Relaxed structures: NaMgAs

In NaMgAs, every Na atom was replaced by K or Cu. Each began in the structure of NaMgAs, and the atoms and the lattice relaxed within its symmetry.

NaMgAs (P4/nmm), relaxed in PBEsol (VASP):
{"group": "P4/nmm", "origin": 2, "cell": {"a": 4.378, "c": 7.131}, "sites": [["As", "2c", 0.25, 0.25, 0.2179], ["Mg", "2a", 0.25, 0.75, 0], ["Na", "2c", 0.25, 0.25, 0.6338]]}

NaMgAs (P4/nmm), relaxed in revTPSS (VASP):
{"group": "P4/nmm", "origin": 2, "cell": {"a": 4.396, "c": 7.172}, "sites": [["As", "2c", 0.25, 0.25, 0.2168], ["Mg", "2a", 0.25, 0.75, 0], ["Na", "2c", 0.25, 0.25, 0.6348]]}

KMgAs (P4/nmm), relaxed in PBEsol (VASP):
{"group": "P4/nmm", "origin": 2, "cell": {"a": 4.528, "c": 7.728}, "sites": [["As", "2c", 0.25, 0.25, 0.1934], ["K", "2c", 0.25, 0.25, 0.6434], ["Mg", "2a", 0.25, 0.75, 0]]}

KMgAs (P4/nmm), relaxed in revTPSS (VASP):
{"group": "P4/nmm", "origin": 2, "cell": {"a": 4.561, "c": 7.82}, "sites": [["As", "2c", 0.25, 0.25, 0.1904], ["K", "2c", 0.25, 0.25, 0.6456], ["Mg", "2a", 0.25, 0.75, 0]]}

CuMgAs (P4/nmm), unstable to distortion according to a learned potential, relaxed in PBEsol (VASP):
{"group": "P4/nmm", "origin": 2, "cell": {"a": 4.021, "c": 6.208}, "sites": [["As", "2c", 0.25, 0.25, 0.2952], ["Cu", "2c", 0.25, 0.25, 0.6833], ["Mg", "2a", 0.25, 0.75, 0]]}

CuMgAs (P4/nmm), unstable to distortion according to a learned potential, relaxed in revTPSS (VASP):
{"group": "P4/nmm", "origin": 2, "cell": {"a": 4.008, "c": 6.256}, "sites": [["As", "2c", 0.25, 0.25, 0.2932], ["Cu", "2c", 0.25, 0.25, 0.6811], ["Mg", "2a", 0.25, 0.75, 0]]}

CuMgAs (P4/nmm), held on the lattice of NaMgAs, relaxed in PBEsol (VASP):
{"group": "P4/nmm", "origin": 2, "cell": {"a": 4.38, "c": 7.126}, "sites": [["As", "2c", 0.25, 0.25, 0.222], ["Cu", "2c", 0.25, 0.25, 0.5426], ["Mg", "2a", 0.25, 0.75, 0]]}

CuMgAs (P4/nmm), held on the lattice of NaMgAs, relaxed in revTPSS (VASP):
{"group": "P4/nmm", "origin": 2, "cell": {"a": 4.398, "c": 7.168}, "sites": [["As", "2c", 0.25, 0.25, 0.2214], ["Cu", "2c", 0.25, 0.25, 0.5439], ["Mg", "2a", 0.25, 0.75, 0]]}
